Relaxed structures: ScAlCO

One point defect at a time was put into ScAlCO: C vacancy; Sc interstitial; H interstitial. The perfect cell has 32 atoms. Its lattice was held, and the atoms relaxed.

A neutral C vacancy in ScAlCO (P63mc), 32-atom cell, spin-polarized, relaxed in PBEsol (VASP):
{"group": "P3m1", "cell": {"a": 6.473, "c": 10.158}, "sites": [["Al", "1b", "1/3", "2/3", 0.0215], ["Al", "1b", "1/3", "2/3", 0.5187], ["Al", "3d", 0.3324, 0.1662, 0.5207], ["Al", "3d", 0.3486, 0.1743, 0.0211], ["C", "1c", "2/3", "1/3", 0.4433], ["C", "3d", 0.0017, 0.5008, 0.9408], ["C", "3d", 0.1666, 0.3332, 0.4416], ["O", "1b", "1/3", "2/3", 0.1975], ["O", "1b", "1/3", "2/3", 0.6959], ["O", "3d", 0.3297, 0.1649, 0.6986], ["O", "3d", 0.331, 0.1655, 0.1965], ["Sc", "1a", 0, 0, 0.306], ["Sc", "1c", "2/3", "1/3", 0.7983], ["Sc", "3d", 0.0006, 0.5003, 0.3057], ["Sc", "3d", 0.1708, 0.3417, 0.8031]]}

A neutral Sc interstitial in ScAlCO (P63mc), 32-atom cell, spin-polarized, relaxed in PBEsol (VASP):
{"group": "P3m1", "cell": {"a": 6.473, "c": 10.158}, "sites": [["Al", "1b", "1/3", "2/3", 0.0232], ["Al", "1b", "1/3", "2/3", 0.5239], ["Al", "3d", 0.3319, 0.166, 0.0207], ["Al", "3d", 0.37, 0.185, 0.5067], ["C", "1a", 0, 0, 0.9383], ["C", "1c", "2/3", "1/3", 0.4198], ["C", "3d", 0.0002, 0.5001, 0.9483], ["C", "3d", 0.1636, 0.3272, 0.4501], ["O", "1b", "1/3", "2/3", 0.1977], ["O", "1b", "1/3", "2/3", 0.7012], ["O", "3d", 0.326, 0.163, 0.1967], ["O", "3d", 0.3449, 0.1724, 0.6901], ["Sc", "1a", 0, 0, 0.3071], ["Sc", "1a", 0, 0, 0.6238], ["Sc", "1c", "2/3", "1/3", 0.8068], ["Sc", "3d", 0.004, 0.502, 0.2953], ["Sc", "3d", 0.1741, 0.3482, 0.8166]]}

A neutral H interstitial in ScAlCO (P63mc), 32-atom cell, spin-polarized, relaxed in PBEsol (VASP):
{"group": "P3m1", "cell": {"a": 6.473, "c": 10.158}, "sites": [["Al", "1c", "2/3", "1/3", 0.0126], ["Al", "1c", "2/3", "1/3", 0.5116], ["Al", "3d", 0.1564, 0.3128, 0.0113], ["Al", "3d", 0.167, 0.3341, 0.5129], ["C", "1a", 0, 0, 0.4353], ["C", "1b", "1/3", "2/3", 0.944], ["C", "3d", 0.3344, 0.1672, 0.932], ["C", "3d", 0.5001, 0.0001, 0.4333], ["H", "1b", "1/3", "2/3", 0.0551], ["O", "1c", "2/3", "1/3", 0.1889], ["O", "1c", "2/3", "1/3", 0.6888], ["O", "3d", 0.1671, 0.3343, 0.1876], ["O", "3d", 0.169, 0.338, 0.6902], ["Sc", "1a", 0, 0, 0.7886], ["Sc", "1b", "1/3", "2/3", 0.301], ["Sc", "3d", 0.3339, 0.167, 0.2969], ["Sc", "3d", 0.5024, 0.0048, 0.7973]]}
